Hexagonal Tm8NiTl3 from first principles

The starting structure is that of Pr8CoGa3 (P63mc), with Pr replaced by Tm, Co replaced by Ni, and Ga replaced by Tl.

Method
VASP relaxed the atoms and the lattice in PBE, with PBE PAW potentials (Ni_pv, Tm_3, Tl_d), a 520 eV cutoff, Gaussian smearing of 0.1 eV and 3×3×4 k-points along the computed cell's own vectors. The spins are collinear and spin–orbit coupling is left out, so no moment has an orbital part. An atom's moment is the part within a sphere round it, so the atoms' moments needn't add up to the cell's.

Computing times, on virtual CPUs of a shared Intel Xeon server
Method | k-points | Work | Runs | Total CPU time
PBE (VASP) | 3×3×4 | 1 cell of 24 atoms, relaxed | 4 | 4.6 h
A total includes any relaxation, mostly from another method's geometry, and further runs for band edges, spin states, other properties or references, whose cells and meshes can differ.

The 4f electrons of Tm are frozen in the core, as in Tm³⁺, so no computed moment includes theirs. By Hund's rules the free ion has 7 μB, from spin and orbit together, and a crystal's field can lower that. The PBE formation energy is against the pure elements, each relaxed by the same method, and has no fitted corrections. In a test on known compounds, such values lay typically 0.05 eV per atom from measured enthalpies, and over 0.18 in one case of ten. It doesn't show whether the crystal is stable against other compounds.

Structure
The crystal is hexagonal (P63mc). Its 24-atom cell in fractional coordinates:
a, b, c = 10.266, 10.266, 6.942 Å; α, β, γ = 90°, 90°, 120°
Ni 0.6667 0.3333 0.5608
Ni 0.3333 0.6667 0.0608
Tm 0.8224 0.6448 0.4928
Tm 0.1776 0.8224 0.9928
Tm 0.6448 0.8224 0.9928
Tm 0.3552 0.1776 0.4928
Tm 0.8224 0.1776 0.4928
Tm 0.1776 0.3552 0.9928
Tm 0.6667 0.3333 0.1771
Tm 0.3333 0.6667 0.6771
Tm 0.5345 0.0691 0.7913
Tm 0.4655 0.5345 0.2913
Tm 0.0691 0.5345 0.2913
Tm 0.9309 0.4655 0.7913
Tm 0.5345 0.4655 0.7913
Tm 0.4655 0.9309 0.2913
Tm 0 0 0.7697
Tm 0 0 0.2697
Tl 0.8371 0.6742 0.0343
Tl 0.1629 0.8371 0.5343
Tl 0.6742 0.8371 0.5343
Tl 0.3258 0.1629 0.0343
Tl 0.8371 0.1629 0.0343
Tl 0.1629 0.3258 0.5343

Spin moments in μB, without the 4f electrons of Tm, in the same order of atoms:
PBE: 0.00 0.00 0.00 0.00 0.00 0.00 0.00 0.00 0.00 0.00 0.00 0.00 0.00 0.00 0.00 0.00 0.00 0.00 0.00 0.00 0.00 0.00 0.00 0.00

Results
Net spin moment of the 24-atom cell, without the 4f electrons of Tm: PBE gives 0.00 μB
Formation energy: PBE gives −0.308 eV/atom
Volume: PBE gives 26.40 Å³ per atom

In PBE the state given has no atom with a moment of 0.1 μB or more, and no gap or one of under 0.1 eV. Its spins started with sizes of 1.5 μB on Ni. The crystal was first relaxed from a start with parallel spins, and one other pattern of signs was then tried at that geometry. That ended with much the same moments as the first. An order that wasn't tried may lie lower. The relaxation kept the symmetry of the atoms and their starting spins. Any distortions of under 0.02 Å were then averaged out.